Relaxed structures: Pb2SnS2Te

A uniaxial stress strained Pb2SnS2Te along [0001]. Positive strain is tensile. Indices refer to the conventional cell of the ordered crystal (P-3m1). The atoms and the rest of the lattice relaxed, so that the only stress is the imposed one.

Pb2SnS2Te (P-3m1), relaxed in WC (GPAW):
{"group": "P-3m1", "cell": {"a": 4.255, "c": 10.425}, "sites": [["Pb", "2d", "1/3", "2/3", 0.3068], ["S", "2d", "1/3", "2/3", 0.8514], ["Sn", "1a", 0, 0, 0], ["Te", "1b", 0, 0, 0.5]]}

Pb2SnS2Te (P-3m1), relaxed in SCAN (VASP):
{"group": "P-3m1", "cell": {"a": 4.304, "c": 10.542}, "sites": [["Pb", "2d", "1/3", "2/3", 0.3082], ["S", "2d", "1/3", "2/3", 0.851], ["Sn", "1a", 0, 0, 0], ["Te", "1b", 0, 0, 0.5]]}

Pb2SnS2Te (P-3m1), -1.2% uniaxial strain along [0001], relaxed in HSE06 (VASP):
{"group": "P-3m1", "cell": {"a": 4.325, "c": 10.431}, "sites": [["Pb", "2d", "1/3", "2/3", 0.3077], ["S", "2d", "1/3", "2/3", 0.8502], ["Sn", "1a", 0, 0, 0], ["Te", "1b", 0, 0, 0.5]]}

Pb2SnS2Te (P-3m1), -1.2% uniaxial strain along [0001], relaxed in PBEsol (Quantum ESPRESSO):
{"group": "P-3m1", "cell": {"a": 4.274, "c": 10.3}, "sites": [["Pb", "2d", "1/3", "2/3", 0.3064], ["S", "2d", "1/3", "2/3", 0.8515], ["Sn", "1a", 0, 0, 0], ["Te", "1b", 0, 0, 0.5]]}

Pb2SnS2Te (P-3m1), -1.2% uniaxial strain along [0001], relaxed in r2SCAN (VASP):
{"group": "P-3m1", "cell": {"a": 4.336, "c": 10.442}, "sites": [["Pb", "2d", "1/3", "2/3", 0.3072], ["S", "2d", "1/3", "2/3", 0.8509], ["Sn", "1a", 0, 0, 0], ["Te", "1b", 0, 0, 0.5]]}

Pb2SnS2Te (P-3m1), -1.2% uniaxial strain along [0001], relaxed in WC (GPAW):
{"group": "P-3m1", "cell": {"a": 4.273, "c": 10.299}, "sites": [["Pb", "2d", "1/3", "2/3", 0.3064], ["S", "2d", "1/3", "2/3", 0.8516], ["Sn", "1a", 0, 0, 0], ["Te", "1b", 0, 0, 0.5]]}

Pb2SnS2Te (P-3m1), -1.2% uniaxial strain along [0001], relaxed in SCAN (VASP):
{"group": "P-3m1", "cell": {"a": 4.322, "c": 10.406}, "sites": [["Pb", "2d", "1/3", "2/3", 0.3079], ["S", "2d", "1/3", "2/3", 0.8507], ["Sn", "1a", 0, 0, 0], ["Te", "1b", 0, 0, 0.5]]}

Pb2SnS2Te (P-3m1), +1.2% uniaxial strain along [0001], relaxed in HSE06 (VASP):
{"group": "P-3m1", "cell": {"a": 4.292, "c": 10.685}, "sites": [["Pb", "2d", "1/3", "2/3", 0.3085], ["S", "2d", "1/3", "2/3", 0.8498], ["Sn", "1a", 0, 0, 0], ["Te", "1b", 0, 0, 0.5]]}

Pb2SnS2Te (P-3m1), +1.2% uniaxial strain along [0001], relaxed in PBEsol (Quantum ESPRESSO):
{"group": "P-3m1", "cell": {"a": 4.239, "c": 10.55}, "sites": [["Pb", "2d", "1/3", "2/3", 0.3073], ["S", "2d", "1/3", "2/3", 0.8511], ["Sn", "1a", 0, 0, 0], ["Te", "1b", 0, 0, 0.5]]}

Pb2SnS2Te (P-3m1), +1.2% uniaxial strain along [0001], relaxed in r2SCAN (VASP):
{"group": "P-3m1", "cell": {"a": 4.301, "c": 10.695}, "sites": [["Pb", "2d", "1/3", "2/3", 0.308], ["S", "2d", "1/3", "2/3", 0.8506], ["Sn", "1a", 0, 0, 0], ["Te", "1b", 0, 0, 0.5]]}

Pb2SnS2Te (P-3m1), +1.2% uniaxial strain along [0001], relaxed in WC (GPAW):
{"group": "P-3m1", "cell": {"a": 4.238, "c": 10.549}, "sites": [["Pb", "2d", "1/3", "2/3", 0.3073], ["S", "2d", "1/3", "2/3", 0.8512], ["Sn", "1a", 0, 0, 0], ["Te", "1b", 0, 0, 0.5]]}

Pb2SnS2Te (P-3m1), +1.2% uniaxial strain along [0001], relaxed in SCAN (VASP):
{"group": "P-3m1", "cell": {"a": 4.286, "c": 10.658}, "sites": [["Pb", "2d", "1/3", "2/3", 0.3088], ["S", "2d", "1/3", "2/3", 0.85], ["Sn", "1a", 0, 0, 0], ["Te", "1b", 0, 0, 0.5]]}

Pb2SnS2Te (P-3m1), +2.4% uniaxial strain along [0001], relaxed in HSE06 (VASP):
{"group": "P-3m1", "cell": {"a": 4.276, "c": 10.811}, "sites": [["Pb", "2d", "1/3", "2/3", 0.3088], ["S", "2d", "1/3", "2/3", 0.8497], ["Sn", "1a", 0, 0, 0], ["Te", "1b", 0, 0, 0.5]]}

Pb2SnS2Te (P-3m1), +2.4% uniaxial strain along [0001], relaxed in PBEsol (Quantum ESPRESSO):
{"group": "P-3m1", "cell": {"a": 4.221, "c": 10.675}, "sites": [["Pb", "2d", "1/3", "2/3", 0.3077], ["S", "2d", "1/3", "2/3", 0.851], ["Sn", "1a", 0, 0, 0], ["Te", "1b", 0, 0, 0.5]]}

Pb2SnS2Te (P-3m1), +2.4% uniaxial strain along [0001], relaxed in r2SCAN (VASP):
{"group": "P-3m1", "cell": {"a": 4.285, "c": 10.822}, "sites": [["Pb", "2d", "1/3", "2/3", 0.3084], ["S", "2d", "1/3", "2/3", 0.8504], ["Sn", "1a", 0, 0, 0], ["Te", "1b", 0, 0, 0.5]]}

Pb2SnS2Te (P-3m1), +2.4% uniaxial strain along [0001], relaxed in WC (GPAW):
{"group": "P-3m1", "cell": {"a": 4.22, "c": 10.674}, "sites": [["Pb", "2d", "1/3", "2/3", 0.3077], ["S", "2d", "1/3", "2/3", 0.8511], ["Sn", "1a", 0, 0, 0], ["Te", "1b", 0, 0, 0.5]]}

Pb2SnS2Te (P-3m1), +2.4% uniaxial strain along [0001], relaxed in SCAN (VASP):
{"group": "P-3m1", "cell": {"a": 4.27, "c": 10.785}, "sites": [["Pb", "2d", "1/3", "2/3", 0.3091], ["S", "2d", "1/3", "2/3", 0.8499], ["Sn", "1a", 0, 0, 0], ["Te", "1b", 0, 0, 0.5]]}

Pb2SnS2Te (P-3m1), +2.4% uniaxial strain along [0001], other dimensions held, relaxed in HSE06 (VASP):
{"group": "P-3m1", "cell": {"a": 4.308, "c": 10.811}, "sites": [["Pb", "2d", "1/3", "2/3", 0.3089], ["S", "2d", "1/3", "2/3", 0.8495], ["Sn", "1a", 0, 0, 0], ["Te", "1b", 0, 0, 0.5]]}

Pb2SnS2Te (P-3m1), +2.4% uniaxial strain along [0001], other dimensions held, relaxed in PBEsol (Quantum ESPRESSO):
{"group": "P-3m1", "cell": {"a": 4.256, "c": 10.675}, "sites": [["Pb", "2d", "1/3", "2/3", 0.3079], ["S", "2d", "1/3", "2/3", 0.8506], ["Sn", "1a", 0, 0, 0], ["Te", "1b", 0, 0, 0.5]]}

Pb2SnS2Te (P-3m1), +2.4% uniaxial strain along [0001], other dimensions held, relaxed in r2SCAN (VASP):
{"group": "P-3m1", "cell": {"a": 4.319, "c": 10.822}, "sites": [["Pb", "2d", "1/3", "2/3", 0.3084], ["S", "2d", "1/3", "2/3", 0.8502], ["Sn", "1a", 0, 0, 0], ["Te", "1b", 0, 0, 0.5]]}

Pb2SnS2Te (P-3m1), +2.4% uniaxial strain along [0001], other dimensions held, relaxed in WC (GPAW):
{"group": "P-3m1", "cell": {"a": 4.255, "c": 10.674}, "sites": [["Pb", "2d", "1/3", "2/3", 0.3077], ["S", "2d", "1/3", "2/3", 0.8508], ["Sn", "1a", 0, 0, 0], ["Te", "1b", 0, 0, 0.5]]}

Pb2SnS2Te (P-3m1), +2.4% uniaxial strain along [0001], other dimensions held, relaxed in SCAN (VASP):
{"group": "P-3m1", "cell": {"a": 4.303, "c": 10.785}, "sites": [["Pb", "2d", "1/3", "2/3", 0.309], ["S", "2d", "1/3", "2/3", 0.8498], ["Sn", "1a", 0, 0, 0], ["Te", "1b", 0, 0, 0.5]]}
